Relaxed structures from a DFT study of Cu on Li's site in LiNbO3 (R3c)

They can include metastable forms and reference structures, such as a clean host or a free molecule. Learned potentials proposed many of the starting structures, and made any amorphous part.

A periodic cell (CuLi37Nb38O114), relaxed in r2SCAN:
190
Lattice="7.7065 10.3818 4.6279 12.8441 -1.4831 -4.6279 -5.1376 11.8649 -4.6279" pbc="T T T"
O 8.414 8.921 -7.621
O 6.097 10.502 -7.626
O 8.62 11.717 -7.623
Li 5.138 8.892 -6.923
Li 10.284 8.9 -6.927
Li 7.706 13.353 -6.924
Nb 7.708 10.382 -6.25
Nb 10.278 5.928 -6.23
Nb 2.567 10.383 -6.23
Nb 10.28 14.834 -6.231
O 12.161 3.037 -5.362
O 9.283 4.566 -5.355
O 6.818 5.756 -5.357
O 11.956 5.757 -5.355
O 4.457 7.473 -5.358
O 9.598 7.467 -5.35
O 1.577 9.016 -5.357
O 11.853 9.021 -5.357
O -0.882 10.199 -5.359
O 1.883 11.925 -5.357
O 12.16 11.925 -5.36
O 4.145 13.465 -5.359
O 9.286 13.475 -5.351
O 6.813 14.654 -5.355
O 11.957 14.656 -5.354
O 9.591 16.374 -5.358
O 11.842 17.912 -5.361
O 6.712 9.024 -5.347
O 4.239 10.203 -5.349
O 9.38 10.201 -5.344
O 7.031 11.921 -5.348
Li 10.277 2.963 -4.616
Li 2.574 7.418 -4.617
Li 7.709 7.419 -4.615
Li 12.845 7.418 -4.616
Li -0.001 11.869 -4.616
Li 5.143 11.864 -4.616
Li 10.275 11.865 -4.616
Li 7.708 16.313 -4.617
Li 12.851 16.317 -4.616
Nb 10.271 -0.012 -3.903
Nb 7.708 4.449 -3.918
Nb 12.847 4.453 -3.918
Nb 0.004 8.896 -3.917
Nb 5.147 8.9 -3.919
Nb 10.272 8.904 -3.919
Nb 2.57 13.348 -3.918
Nb 7.706 13.342 -3.919
Nb 12.847 13.348 -3.918
Nb -2.575 13.36 -3.905
Nb 10.274 17.797 -3.918
Nb 15.43 17.798 -3.902
O 8.586 -0.174 -3.045
O 5.822 1.542 -3.044
O 10.963 1.538 -3.043
O 3.563 3.087 -3.046
O 8.702 3.085 -3.043
O 13.84 3.088 -3.042
O 6.031 4.27 -3.045
O 11.169 4.268 -3.044
O 3.258 5.989 -3.047
O 8.393 5.99 -3.044
O 13.531 5.995 -3.045
O 0.999 7.533 -3.045
O 6.134 7.533 -3.041
O 11.271 7.539 -3.044
O -1.674 8.717 -3.043
O 3.465 8.716 -3.044
O 8.599 8.717 -3.04
O 13.737 8.722 -3.047
O 0.686 10.439 -3.044
O 5.823 10.441 -3.039
O 10.962 10.442 -3.041
O 16.099 10.439 -3.045
O -1.577 11.985 -3.044
O 3.564 11.984 -3.044
O 8.703 11.985 -3.039
O 13.837 11.984 -3.045
O 0.892 13.168 -3.044
O 6.028 13.167 -3.042
O 11.168 13.168 -3.044
O 16.306 13.165 -3.044
O -1.87 14.896 -3.044
O 3.257 14.886 -3.047
O 8.39 14.888 -3.045
O 13.531 14.889 -3.043
O 0.997 16.433 -3.044
O 6.13 16.433 -3.047
O 11.271 16.435 -3.044
O 16.409 16.417 -3.045
O 3.463 17.616 -3.045
O 8.596 17.616 -3.046
O 13.739 17.62 -3.044
O 10.96 19.338 -3.043
Li 7.704 1.486 -2.3
Li 0.003 5.943 -2.303
Li 5.142 5.932 -2.302
Li 10.279 5.933 -2.306
Li 15.407 5.927 -2.303
Li 2.572 10.38 -2.306
Li 7.709 10.381 -2.306
Li 12.845 10.383 -2.303
Li 0.008 14.832 -2.3
Li 5.14 14.829 -2.304
Li 10.277 14.831 -2.306
Li 15.414 14.825 -2.3
Li 7.717 19.276 -2.304
Nb 0.019 3.006 -1.633
Nb 5.14 2.966 -1.602
Nb 10.277 2.961 -1.608
Nb 2.573 7.418 -1.606
Nb 7.707 7.413 -1.605
Nb 12.842 7.416 -1.606
Nb 17.942 7.412 -1.632
Nb -0.004 11.867 -1.608
Nb 5.138 11.867 -1.605
Nb 10.279 11.866 -1.606
Nb 15.414 11.867 -1.602
Nb 2.569 16.311 -1.602
Nb 7.709 16.312 -1.607
Nb 12.85 16.318 -1.608
Nb 5.163 20.732 -1.631
O 1.943 0.072 -0.757
O 19.514 10.548 -0.759
O 1.663 20.521 -0.758
O 4.148 1.612 -0.728
O 1.673 2.795 -0.72
O 6.818 2.79 -0.728
O 4.454 4.511 -0.734
O 9.593 4.507 -0.732
O 6.715 6.049 -0.731
O 11.85 6.05 -0.732
O 1.579 6.053 -0.732
O 4.248 7.238 -0.731
O 9.386 7.235 -0.729
O 14.52 7.239 -0.73
O 1.886 8.96 -0.732
O 7.026 8.959 -0.735
O 12.163 8.958 -0.735
O 17.298 8.952 -0.724
O 4.143 10.503 -0.73
O 9.281 10.502 -0.733
O 14.418 10.498 -0.733
O 1.678 11.688 -0.73
O 6.817 11.687 -0.731
O 11.954 11.689 -0.729
O 17.078 11.687 -0.722
O 4.454 13.407 -0.732
O 9.595 13.408 -0.732
O 14.727 13.409 -0.731
O 1.576 14.945 -0.73
O 6.714 14.952 -0.735
O 11.852 14.95 -0.732
O 4.252 16.136 -0.733
O 9.388 16.137 -0.731
O 1.893 17.843 -0.725
O 7.025 17.855 -0.733
O 4.149 19.4 -0.726
Li 7.709 4.449 0.012
Li 2.573 4.454 0.015
Li 5.14 8.9 0.002
Li 10.279 8.898 0.002
Li 15.412 8.899 0.014
Li 2.571 13.348 0.013
Li 12.847 13.349 0.012
Li 7.709 13.351 0
Li 5.143 17.795 0.013
Nb 5.138 5.928 0.705
Nb 10.272 5.922 0.701
Nb 2.563 10.391 0.7
Nb 7.709 10.382 0.698
Nb 12.851 10.381 0.705
Nb 5.137 14.837 0.704
Nb 10.289 14.834 0.699
O 3.462 5.754 1.583
O 5.819 7.473 1.571
O 10.97 7.47 1.579
O 3.557 9.011 1.579
O 8.701 9.013 1.574
O 13.838 9.016 1.583
O 6.027 10.205 1.573
O 11.17 10.195 1.57
O 8.4 11.924 1.575
O 6.138 13.473 1.569
O 8.598 14.66 1.578
O 5.827 16.372 1.583
Li 7.698 7.404 2.329
Li 5.138 11.884 2.318
Li 10.295 11.858 2.31
Cu 7.698 10.381 4.019

A periodic cell (CuLi37Nb38O114, charge +2, atomic moments summing to 1.9 μB), relaxed in r2SCAN:
190
Lattice="7.7065 10.3818 4.6279 12.8441 -1.4831 -4.6279 -5.1376 11.8649 -4.6279" pbc="T T T"
Cu 7.707 10.381 -9.094
O 8.366 9.005 -7.784
O 6.185 10.498 -7.784
O 8.568 11.639 -7.785
Li 5.138 8.897 -6.972
Li 10.278 8.899 -6.969
Li 7.705 13.346 -6.974
Nb 10.292 5.935 -6.233
Nb 2.563 10.364 -6.233
Nb 7.707 10.38 -6.194
Nb 10.263 14.843 -6.233
O 12.161 3.004 -5.366
O 9.278 4.578 -5.368
O 6.809 5.745 -5.37
O 11.955 5.752 -5.359
O 4.453 7.473 -5.375
O 9.585 7.487 -5.392
O 1.572 9.016 -5.361
O 6.722 9.001 -5.389
O 11.851 9.018 -5.375
O -0.91 10.212 -5.365
O 4.26 10.201 -5.391
O 9.393 10.219 -5.388
O 1.895 11.922 -5.369
O 7.004 11.923 -5.39
O 12.17 11.922 -5.371
O 4.139 13.476 -5.371
O 9.274 13.455 -5.391
O 11.946 14.644 -5.367
O 6.814 14.653 -5.374
O 9.592 16.376 -5.361
O 11.867 17.928 -5.366
Li 10.277 2.989 -4.637
Li 2.567 7.411 -4.625
Li 7.709 7.403 -4.628
Li 12.849 7.415 -4.625
Li 0.02 11.851 -4.638
Li 5.127 11.868 -4.628
Li 10.285 11.872 -4.628
Li 7.705 16.318 -4.624
Li 12.824 16.304 -4.638
Nb 10.209 0.076 -3.98
Nb -2.469 13.366 -3.98
Nb 15.379 17.7 -3.98
Nb 12.852 4.447 -3.921
Nb 7.715 4.451 -3.933
Nb -0.006 8.892 -3.921
Nb 5.125 8.893 -3.928
Nb 10.285 8.889 -3.928
Nb 2.567 13.338 -3.933
Nb 7.709 13.36 -3.928
Nb 12.837 13.352 -3.933
Nb 10.272 17.803 -3.921
O 5.818 1.537 -3.056
O 10.964 1.54 -3.064
O 3.558 3.087 -3.059
O 8.701 3.081 -3.062
O 13.847 3.076 -3.059
O 6.025 4.261 -3.05
O 11.169 4.264 -3.058
O 3.25 5.988 -3.055
O 8.39 5.986 -3.058
O 6.129 7.537 -3.064
O 11.271 7.53 -3.057
O -1.69 8.714 -3.059
O 3.455 8.718 -3.057
O 8.601 8.716 -3.069
O 13.738 8.716 -3.055
O 0.679 10.439 -3.058
O 5.818 10.438 -3.068
O 10.958 10.436 -3.064
O 16.097 10.435 -3.059
O -1.579 11.98 -3.064
O 3.559 11.986 -3.058
O 8.7 11.987 -3.068
O 0.887 13.167 -3.063
O 6.032 13.167 -3.065
O 11.17 13.169 -3.059
O 16.309 13.166 -3.057
O 8.393 14.893 -3.056
O 13.53 14.892 -3.062
O 0.992 16.438 -3.056
O 6.131 16.436 -3.055
O 11.271 16.437 -3.058
O 3.463 17.619 -3.061
O 13.733 17.62 -3.065
O 10.962 19.351 -3.059
O 8.611 -0.171 -3.049
O 13.532 5.983 -3.048
O 0.985 7.535 -3.048
O 13.846 11.984 -3.05
O -1.883 14.872 -3.048
O 3.248 14.896 -3.05
O 16.391 16.44 -3.048
O 8.602 17.624 -3.048
Li 7.698 1.489 -2.303
Li -0.003 5.932 -2.314
Li 5.138 5.937 -2.315
Li 10.277 5.931 -2.317
Li 15.414 5.928 -2.314
Li 2.569 10.379 -2.317
Li 7.707 10.381 -2.326
Li 12.84 10.377 -2.315
Li 0.011 14.834 -2.303
Li 5.143 14.827 -2.315
Li 10.275 14.831 -2.317
Li 15.411 14.819 -2.303
Li 7.709 19.281 -2.314
Nb 0.032 2.99 -1.645
Nb 5.149 2.988 -1.642
Nb 10.276 2.973 -1.613
Nb 2.566 7.411 -1.613
Nb 7.705 7.419 -1.62
Nb 12.849 7.414 -1.613
Nb 17.946 7.429 -1.645
Nb 0.006 11.859 -1.613
Nb 5.142 11.862 -1.62
Nb 10.272 11.861 -1.62
Nb 15.388 11.862 -1.642
Nb 2.583 16.293 -1.641
Nb 7.704 16.317 -1.612
Nb 12.837 16.31 -1.613
Nb 5.143 20.722 -1.645
O 4.119 1.571 -0.768
O 1.687 2.789 -0.755
O 7.022 8.959 -0.753
O 17.293 8.966 -0.758
O 9.28 10.499 -0.753
O 6.817 11.685 -0.752
O 17.129 11.68 -0.767
O 1.871 17.892 -0.769
O 4.14 19.39 -0.755
O 1.775 0.029 -0.735
O 6.798 2.785 -0.739
O 4.451 4.494 -0.735
O 9.587 4.51 -0.741
O 1.568 6.05 -0.742
O 6.706 6.057 -0.744
O 11.852 6.053 -0.74
O 4.24 7.233 -0.733
O 9.381 7.234 -0.743
O 14.526 7.231 -0.741
O 1.885 8.955 -0.741
O 12.166 8.954 -0.735
O 19.639 10.42 -0.733
O 4.143 10.504 -0.745
O 14.432 10.505 -0.735
O 1.681 11.689 -0.74
O 11.951 11.677 -0.743
O 4.463 13.409 -0.744
O 9.595 13.405 -0.745
O 14.739 13.394 -0.741
O 11.851 14.945 -0.74
O 1.581 14.965 -0.741
O 6.712 14.956 -0.734
O 4.235 16.145 -0.734
O 9.382 16.136 -0.739
O 7.025 17.863 -0.742
O 1.706 20.696 -0.732
Li 2.566 4.463 0.002
Li 7.698 4.454 -0.008
Li 5.14 8.901 -0.015
Li 10.272 8.899 -0.015
Li 15.403 8.889 0.001
Li 7.708 13.344 -0.015
Li 12.845 13.337 -0.008
Li 2.578 13.353 -0.008
Li 5.152 17.792 0.002
Nb 5.14 5.94 0.701
Nb 10.275 5.922 0.685
Nb 2.561 10.386 0.686
Nb 7.706 10.381 0.686
Nb 12.835 10.379 0.701
Nb 5.144 14.823 0.702
Nb 10.283 14.834 0.686
O 3.463 5.744 1.578
O 5.827 7.478 1.588
O 10.956 7.474 1.577
O 3.565 9.02 1.577
O 8.7 9.014 1.555
O 13.843 9.025 1.578
O 6.026 10.202 1.554
O 11.16 10.204 1.587
O 8.393 11.925 1.555
O 6.132 13.459 1.589
O 8.598 14.647 1.576
O 5.813 16.373 1.578
Li 7.723 7.423 2.249
Li 5.138 11.842 2.257
Li 10.258 11.87 2.258

A periodic cell (CuLi37Nb38O114, charge +4), relaxed in r2SCAN:
190
Lattice="7.7065 10.3818 4.6279 12.8441 -1.4831 -4.6279 -5.1376 11.8649 -4.6279" pbc="T T T"
Cu 7.706 10.383 -9.057
O 8.344 9.063 -7.86
O 6.245 10.49 -7.86
O 8.53 11.595 -7.86
Li 5.121 8.872 -6.978
Li 10.307 8.899 -6.977
Li 7.691 13.375 -6.978
Nb 10.298 5.952 -6.251
Nb 2.574 10.352 -6.251
Nb 10.246 14.842 -6.251
Nb 7.706 10.382 -6.171
O 12.163 2.982 -5.369
O 9.266 4.594 -5.387
O 6.804 5.742 -5.385
O 11.95 5.75 -5.366
O 4.453 7.477 -5.389
O 9.583 7.507 -5.418
O 1.572 9.025 -5.366
O 6.727 8.992 -5.413
O 11.85 9.018 -5.389
O -0.931 10.225 -5.369
O 4.279 10.198 -5.42
O 9.4 10.23 -5.414
O 1.913 11.927 -5.388
O 6.994 11.927 -5.414
O 12.178 11.921 -5.385
O 9.259 13.445 -5.419
O 4.138 13.485 -5.385
O 11.94 14.629 -5.388
O 6.816 14.655 -5.389
O 9.598 16.375 -5.366
O 11.887 17.942 -5.369
Li 10.281 3.033 -4.668
Li 0.053 11.829 -4.667
Li 12.784 16.288 -4.668
Li 2.565 7.414 -4.635
Li 7.709 7.4 -4.639
Li 12.849 7.415 -4.635
Li 5.122 11.872 -4.639
Li 10.288 11.877 -4.639
Li 7.705 16.321 -4.634
Nb 10.181 0.145 -4.05
Nb 7.739 4.459 -3.958
Nb 2.559 13.315 -3.959
Nb -2.398 13.358 -4.05
Nb 12.819 13.373 -3.958
Nb 15.334 17.645 -4.05
Nb 12.851 4.45 -3.93
Nb -0.005 8.892 -3.93
Nb 5.117 8.894 -3.935
Nb 10.288 8.885 -3.935
Nb 7.711 13.368 -3.935
Nb 10.27 17.805 -3.929
O 8.65 -0.174 -3.055
O 5.812 1.538 -3.067
O 10.978 1.545 -3.077
O 3.553 3.094 -3.071
O 8.704 3.081 -3.084
O 13.852 3.076 -3.074
O 6.023 4.27 -3.06
O 11.163 4.265 -3.077
O 3.246 5.993 -3.063
O 8.391 5.986 -3.071
O 13.527 5.98 -3.053
O 0.983 7.543 -3.053
O 6.133 7.543 -3.081
O 11.274 7.532 -3.063
O -1.695 8.715 -3.073
O 3.453 8.719 -3.063
O 8.6 8.718 -3.085
O 13.737 8.716 -3.063
O 0.679 10.447 -3.077
O 5.817 10.441 -3.086
O 10.952 10.441 -3.082
O 16.095 10.431 -3.071
O -1.583 11.969 -3.078
O 3.556 11.988 -3.071
O 8.701 11.99 -3.086
O 13.842 11.982 -3.061
O 0.884 13.17 -3.085
O 6.032 13.165 -3.082
O 11.171 13.174 -3.071
O 16.312 13.165 -3.068
O -1.91 14.844 -3.055
O 3.253 14.897 -3.062
O 8.391 14.898 -3.062
O 13.53 14.897 -3.084
O 0.993 16.446 -3.067
O 6.134 16.44 -3.063
O 11.276 16.437 -3.077
O 16.378 16.479 -3.055
O 3.469 17.625 -3.071
O 8.608 17.626 -3.053
O 13.724 17.635 -3.077
O 10.962 19.359 -3.074
Li 7.696 1.49 -2.311
Li -0.004 5.949 -2.333
Li 10.279 5.939 -2.335
Li 15.402 5.923 -2.333
Li 5.142 5.964 -2.329
Li 2.571 10.376 -2.335
Li 7.706 10.383 -2.343
Li 12.815 10.371 -2.329
Li 0.01 14.838 -2.311
Li 5.162 14.813 -2.329
Li 10.268 14.834 -2.335
Li 15.413 14.821 -2.311
Li 7.722 19.278 -2.333
Nb 0.067 3.02 -1.692
Nb 5.178 3.039 -1.685
Nb 17.902 7.448 -1.692
Nb 15.33 11.865 -1.685
Nb 2.61 16.243 -1.685
Nb 5.15 20.679 -1.692
Nb 10.28 2.97 -1.629
Nb 2.566 7.408 -1.615
Nb 7.704 7.427 -1.633
Nb 12.853 7.417 -1.615
Nb 0 11.86 -1.629
Nb 5.148 11.861 -1.633
Nb 10.267 11.858 -1.634
Nb 7.7 16.322 -1.615
Nb 12.839 16.318 -1.628
O 4.118 1.553 -0.801
O 1.69 2.781 -0.77
O 6.793 2.787 -0.753
O 1.557 6.049 -0.756
O 6.696 6.067 -0.756
O 9.379 7.233 -0.756
O 14.535 7.225 -0.756
O 7.021 8.964 -0.768
O 17.299 8.974 -0.77
O 4.142 10.509 -0.756
O 9.278 10.499 -0.768
O 6.821 11.687 -0.768
O 11.949 11.667 -0.756
O 17.148 11.691 -0.801
O 4.474 13.416 -0.757
O 9.598 13.407 -0.756
O 14.742 13.391 -0.753
O 1.584 14.971 -0.753
O 1.853 17.905 -0.801
O 7.027 17.876 -0.756
O 4.13 19.394 -0.769
O 1.684 0.023 -0.72
O 4.445 4.49 -0.734
O 9.589 4.513 -0.748
O 11.855 6.056 -0.745
O 4.239 7.237 -0.732
O 1.885 8.954 -0.746
O 12.165 8.953 -0.732
O 19.689 10.347 -0.72
O 14.441 10.506 -0.733
O 1.682 11.689 -0.748
O 11.849 14.948 -0.748
O 6.716 14.96 -0.731
O 9.379 16.14 -0.746
O 4.233 16.154 -0.734
O 1.746 20.778 -0.72
Li 5.147 8.916 -0.056
Li 10.257 8.9 -0.056
Li 7.715 13.333 -0.056
Li 2.558 4.482 -0.006
Li 7.69 4.465 -0.037
Li 15.391 8.876 -0.005
Li 12.839 13.328 -0.037
Li 2.589 13.356 -0.037
Li 5.17 17.792 -0.006
Nb 5.144 5.949 0.7
Nb 10.27 5.901 0.657
Nb 2.542 10.402 0.657
Nb 7.706 10.382 0.673
Nb 12.825 10.381 0.7
Nb 5.147 14.816 0.7
Nb 10.304 14.845 0.656
O 8.699 9.011 1.531
O 6.022 10.21 1.532
O 8.399 11.928 1.531
O 3.465 5.734 1.572
O 5.844 7.483 1.6
O 10.954 7.478 1.573
O 3.567 9.023 1.573
O 13.853 9.036 1.572
O 11.149 10.221 1.601
O 6.125 13.445 1.601
O 8.597 14.647 1.573
O 5.801 16.379 1.572
Li 7.738 7.407 2.179
Li 5.113 11.842 2.18
Li 10.268 11.899 2.178

A periodic cell (CuLi37Nb38O114, charge -1, atomic moments summing to 0.9 μB), relaxed in r2SCAN:
190
Lattice="7.7065 10.3818 4.6279 12.8441 -1.4831 -4.6279 -5.1376 11.8649 -4.6279" pbc="T T T"
O 8.416 8.916 -7.616
O 6.096 10.487 -7.61
O 8.62 11.716 -7.617
Li 5.133 8.883 -6.928
Li 10.294 8.892 -6.928
Li 7.698 13.347 -6.933
Nb 7.707 10.377 -6.257
Nb 10.279 5.926 -6.241
Nb 2.577 10.392 -6.247
Nb 10.276 14.828 -6.244
O 9.286 4.561 -5.362
O 6.818 5.755 -5.366
O 11.955 5.758 -5.367
O 4.458 7.471 -5.369
O 9.592 7.461 -5.357
O 1.58 9.018 -5.37
O 11.856 9.015 -5.366
O -0.878 10.195 -5.368
O 4.24 10.203 -5.352
O 9.384 10.195 -5.352
O 1.877 11.921 -5.36
O 12.156 11.917 -5.366
O 4.14 13.468 -5.354
O 9.29 13.467 -5.356
O 6.818 14.649 -5.359
O 11.955 14.653 -5.365
O 9.588 16.364 -5.368
O 11.838 17.912 -5.369
O 12.157 3.041 -5.349
O 6.719 9.017 -5.345
O 7.029 11.913 -5.35
Li 10.282 2.949 -4.616
Li 2.575 7.421 -4.627
Li 7.708 7.412 -4.619
Li 12.845 7.408 -4.623
Li -0.001 11.861 -4.62
Li 5.141 11.865 -4.623
Li 10.275 11.857 -4.621
Li 7.712 16.308 -4.623
Li 12.846 16.32 -4.628
Nb 10.289 -0.034 -3.926
Nb 7.705 4.437 -3.929
Nb 12.833 4.419 -3.947
Nb 0.01 8.894 -3.932
Nb 5.148 8.898 -3.928
Nb 10.27 8.897 -3.933
Nb -2.582 13.346 -3.914
Nb 2.575 13.345 -3.931
Nb 7.709 13.336 -3.928
Nb 12.849 13.349 -3.932
Nb 10.29 17.798 -3.938
Nb 15.432 17.803 -3.912
O 5.822 1.533 -3.055
O 3.557 3.079 -3.053
O 6.026 4.266 -3.058
O 3.263 5.994 -3.053
O 13.516 5.987 -3.054
O 0.998 7.528 -3.055
O 11.264 7.533 -3.053
O -1.669 8.713 -3.053
O 3.466 8.718 -3.054
O 13.733 8.723 -3.059
O 16.099 10.433 -3.052
O -1.576 11.976 -3.053
O 13.83 11.978 -3.055
O 0.893 13.164 -3.051
O 11.17 13.173 -3.055
O 16.302 13.166 -3.053
O 8.395 14.879 -3.05
O 13.536 14.887 -3.052
O 6.131 16.424 -3.054
O 11.273 16.43 -3.053
O 16.406 16.416 -3.053
O 8.603 17.606 -3.062
O 13.741 17.62 -3.051
O 8.583 -0.178 -3.048
O 10.94 1.524 -3.018
O 8.691 3.08 -3.047
O 13.841 3.076 -3.05
O 11.16 4.267 -3.034
O 8.388 5.978 -3.05
O 6.127 7.524 -3.048
O 8.596 8.715 -3.042
O 0.689 10.434 -3.048
O 5.825 10.437 -3.045
O 10.956 10.433 -3.041
O 3.562 11.978 -3.048
O 8.701 11.979 -3.045
O 6.031 13.167 -3.048
O -1.869 14.879 -3.05
O 3.255 14.883 -3.049
O 0.995 16.421 -3.048
O 3.457 17.614 -3.046
O 10.96 19.331 -3.045
Li 7.708 1.476 -2.31
Li -0.001 5.941 -2.301
Li 5.141 5.924 -2.307
Li 10.273 5.926 -2.309
Li 15.4 5.917 -2.317
Li 2.573 10.374 -2.312
Li 7.709 10.377 -2.31
Li 12.842 10.376 -2.309
Li 0.006 14.823 -2.307
Li 5.14 14.826 -2.308
Li 10.279 14.83 -2.316
Li 15.416 14.823 -2.308
Li 7.724 19.264 -2.316
Nb 0.058 3.006 -1.67
Nb 17.954 7.425 -1.655
Nb 5.136 2.952 -1.614
Nb 10.287 2.956 -1.625
Nb 2.577 7.409 -1.617
Nb 7.708 7.405 -1.623
Nb 12.845 7.393 -1.627
Nb -0.002 11.865 -1.619
Nb 5.136 11.863 -1.612
Nb 10.29 11.867 -1.619
Nb 15.412 11.862 -1.613
Nb 2.569 16.312 -1.61
Nb 7.715 16.311 -1.621
Nb 12.853 16.316 -1.62
Nb 5.164 20.718 -1.644
O 1.932 0.055 -0.758
O 1.67 20.523 -0.765
O 4.154 1.596 -0.733
O 1.695 2.788 -0.726
O 6.814 2.786 -0.738
O 4.449 4.497 -0.743
O 9.585 4.502 -0.728
O 6.709 6.036 -0.737
O 11.851 6.043 -0.734
O 1.588 6.05 -0.736
O 4.25 7.233 -0.737
O 9.382 7.231 -0.732
O 14.519 7.236 -0.739
O 7.007 8.938 -0.731
O 12.163 8.946 -0.745
O 17.285 8.945 -0.712
O 1.886 8.956 -0.742
O 4.146 10.497 -0.737
O 9.291 10.516 -0.717
O 14.418 10.491 -0.745
O 19.489 10.584 -0.733
O 1.679 11.687 -0.738
O 6.816 11.682 -0.739
O 11.964 11.688 -0.741
O 17.062 11.689 -0.719
O 4.45 13.405 -0.739
O 9.591 13.405 -0.734
O 14.72 13.407 -0.743
O 1.577 14.939 -0.739
O 6.718 14.95 -0.741
O 11.861 14.945 -0.743
O 4.252 16.135 -0.743
O 9.393 16.138 -0.745
O 1.887 17.84 -0.728
O 7.026 17.849 -0.742
O 4.152 19.393 -0.722
Li 2.576 4.448 0.013
Li 7.705 4.442 0.005
Li 5.131 8.889 0
Li 10.284 8.891 -0.006
Li 15.409 8.897 0.013
Li 2.569 13.347 0.007
Li 7.707 13.34 -0.002
Li 12.848 13.343 0.006
Li 5.145 17.79 0.009
Nb 5.143 5.916 0.693
Nb 10.266 5.905 0.685
Nb 7.708 10.349 0.668
Nb 2.557 10.386 0.691
Nb 12.851 10.369 0.689
Nb 5.137 14.833 0.696
Nb 10.296 14.832 0.68
O 3.46 5.744 1.572
O 5.815 7.458 1.571
O 10.968 7.456 1.576
O 3.549 9.006 1.57
O 8.709 8.996 1.565
O 13.835 9.007 1.574
O 6.011 10.203 1.585
O 11.173 10.192 1.564
O 8.355 11.898 1.62
O 6.131 13.478 1.564
O 8.602 14.675 1.57
O 5.826 16.371 1.575
Li 7.689 7.396 2.313
Li 10.285 11.845 2.309
Li 5.146 11.883 2.321
Cu 7.675 10.413 3.977
